Relaxed structures: SiO2

In SiO2, one O atom in 24 (site 2 of 4) was replaced by H or Br. All runs used one cell of 36 atoms, in which the atoms and the lattice relaxed.

SiO2 (Cc), relaxed in HSE06:
{"group": "Cc", "cell": {"a": 5.091, "b": 8.732, "c": 8.363, "beta": 91.37}, "sites": [["O", "4a", 0.0323, 0.1709, 0.187], ["O", "4a", 0.0526, 0.0457, 0.4735], ["O", "4a", 0.2055, 0.2362, 0.9026], ["O", "4a", 0.2063, 0.3281, 0.4354], ["Si", "4a", 0.498, 0.2989, 0.8744], ["Si", "4a", 0.4997, 0.3658, 0.4998]]}

SiO2 (Cc), relaxed in r2SCAN+D3(BJ)-ATM:
{"group": "Cc", "cell": {"a": 5.036, "b": 8.485, "c": 8.187, "beta": 92.57}, "sites": [["O", "4a", 0.0362, 0.1719, 0.1872], ["O", "4a", 0.0645, 0.0685, 0.4902], ["O", "4a", 0.1972, 0.2198, 0.8921], ["O", "4a", 0.1993, 0.3582, 0.4289], ["Si", "4a", 0.0003, 0.1174, 0.0002], ["Si", "4a", 0.497, 0.2813, 0.8742]]}

Br substituting for O (site 2 of 4) in SiO2 (Cc), 1 in 24, spin-polarized, relaxed in HSE06:
36
Lattice="-0.1465 8.8392 0.0753 -7.8303 -4.2922 0.1363 2.2703 -4.3887 8.1663" pbc="T T T"
O -2.638 4.187 0.207
Si -2.644 5.799 0.363
O -4.546 0.802 1.429
O 0.231 1.771 1.465
O -2.64 -2.656 1.846
Si -5.104 1.301 2.885
Si -0.322 1.969 2.961
O -1.687 2.812 2.971
Br 0.246 6.526 3.298
Si -3.094 -2.656 3.387
O -4.254 2.598 3.369
O -4.677 -2.401 3.547
O -0.677 0.547 3.623
O 0.76 2.778 3.833
O -4.968 0.148 4.028
Si -2.885 3.171 3.99
O -2.775 -4.07 4.073
O -2.358 -1.451 4.205
Si -0.858 -0.867 4.329
Si -5.53 -1.322 4.394
O -2.654 2.526 5.451
O -0.314 -0.751 5.831
O -5.396 -1.558 5.976
Si -2.757 -6.11 6.958
O -2.93 -4.539 7.26
Si -0.279 -1.411 7.309
O -4.129 -6.818 7.413
O -1.592 -2.32 7.423
O 1.057 -2.306 7.479
Si -5.483 -1.576 7.582
O -1.633 2.074 7.773
O 1.025 1.934 7.928
Si -2.764 -3.182 8.1
O -4.148 -2.329 8.124
O -5.628 -0.072 8.147
Si -5.438 -7.306 8.207

Br substituting for O (site 2 of 4) in SiO2 (Cc), 1 in 24, spin-polarized, relaxed in PBEsol:
36
Lattice="-0.152 8.8172 0.044 -7.8071 -4.2767 0.1322 2.2868 -4.4078 8.1601" pbc="T T T"
O -2.718 4.105 0.209
Si -2.653 5.727 0.337
O -4.474 0.84 1.412
O 0.29 1.831 1.445
O -2.752 6.139 1.897
Si -5.092 1.336 2.86
Si -0.299 2.015 2.94
O -1.691 2.834 2.91
Br 0.285 6.5 3.177
O -4.277 2.669 3.347
Si -3.072 -2.633 3.396
O -4.667 -2.377 3.524
O -0.622 0.579 3.605
O 0.754 2.856 3.834
O -4.91 0.201 4.03
Si -2.873 3.187 3.964
O -2.739 -4.028 4.138
O -2.345 -1.399 4.192
Si -0.816 -0.855 4.289
Si -5.495 -1.273 4.384
O -2.606 2.487 5.402
O -0.251 -0.76 5.799
O -5.347 -1.525 5.969
Si -2.747 -6.174 6.946
O -4.096 -6.976 7.338
O -3.007 -4.618 7.303
O -1.575 -2.434 7.284
Si -0.275 -1.479 7.26
O 1.074 -2.358 7.455
Si -5.464 -1.621 7.578
O -1.613 2.024 7.744
O 1.048 1.78 7.864
Si -2.74 -3.227 8.073
O -4.105 -2.336 8.126
Si -5.408 -7.349 8.203
O -5.686 -0.147 8.222

Br substituting for O (site 2 of 4) in SiO2 (Cc), 1 in 24, spin-polarized, relaxed in r2SCAN:
36
Lattice="-0.1608 8.7557 0.0509 -7.7821 -4.2386 0.1429 2.27 -4.373 8.1137" pbc="T T T"
O -2.715 4.065 0.24
Si -2.657 5.682 0.357
O -4.437 0.826 1.395
O 0.287 1.845 1.425
O -2.624 -2.645 1.853
Si -5.056 1.321 2.835
Si -0.298 2.02 2.914
O -1.686 2.83 2.896
Br 0.224 6.441 3.242
O -4.259 2.659 3.311
Si -3.075 -2.599 3.394
O -4.662 -2.356 3.543
O -0.618 0.583 3.565
O 0.749 2.848 3.812
Si -2.869 3.176 3.939
O -4.888 0.207 4.015
O -2.727 -3.988 4.122
O -2.349 -1.365 4.175
Si -0.832 -0.819 4.287
Si -5.488 -1.249 4.386
O -2.617 2.464 5.366
O -0.283 -0.707 5.791
O -5.359 -1.49 5.967
Si -2.747 -6.142 6.896
O -1.584 -2.41 7.234
Si -0.29 -1.459 7.23
O -4.097 -6.931 7.29
O -3.003 -4.594 7.255
O 1.056 -2.339 7.404
Si -5.462 -1.606 7.569
O -1.624 1.996 7.697
O 1.03 1.763 7.85
Si -2.737 -3.208 8.022
O -4.1 -2.325 8.087
Si -5.402 -7.287 8.161
O -5.681 -0.141 8.215

Br substituting for O (site 2 of 4) in SiO2 (Cc), 1 in 24, spin-polarized, relaxed in r2SCAN+D3(BJ)-ATM:
36
Lattice="-0.1662 8.663 0.0386 -7.7419 -4.1883 0.1477 2.2623 -4.3394 8.0675" pbc="T T T"
O -0.212 8.36 0.048
O -2.746 3.981 0.262
Si -2.656 5.597 0.354
O -4.369 0.812 1.369
O 0.334 1.905 1.395
O -2.634 -2.605 1.849
Si -5.029 1.326 2.785
O -1.686 2.802 2.843
Si -0.279 2.029 2.879
O -4.265 2.688 3.249
Br 0.178 6.288 3.263
Si -3.07 -2.547 3.392
O -0.554 0.567 3.49
O -4.659 -2.325 3.554
O 0.726 2.866 3.816
Si -2.863 3.154 3.89
O -4.853 0.247 3.997
O -2.694 -3.925 4.131
O -2.35 -1.295 4.149
Si -0.817 -0.8 4.258
Si -5.467 -1.196 4.387
O -2.609 2.399 5.293
O -0.272 -0.666 5.762
O -5.336 -1.424 5.968
Si -2.736 -6.13 6.834
O -1.567 -2.446 7.123
O -4.065 -6.959 7.213
O -3.035 -4.595 7.218
Si -0.29 -1.471 7.172
O 1.063 -2.336 7.341
Si -5.436 -1.604 7.564
O -1.604 1.949 7.616
O 1.041 1.668 7.812
Si -2.712 -3.209 7.958
Si -5.364 -7.226 8.126
O -4.055 -2.302 8.055
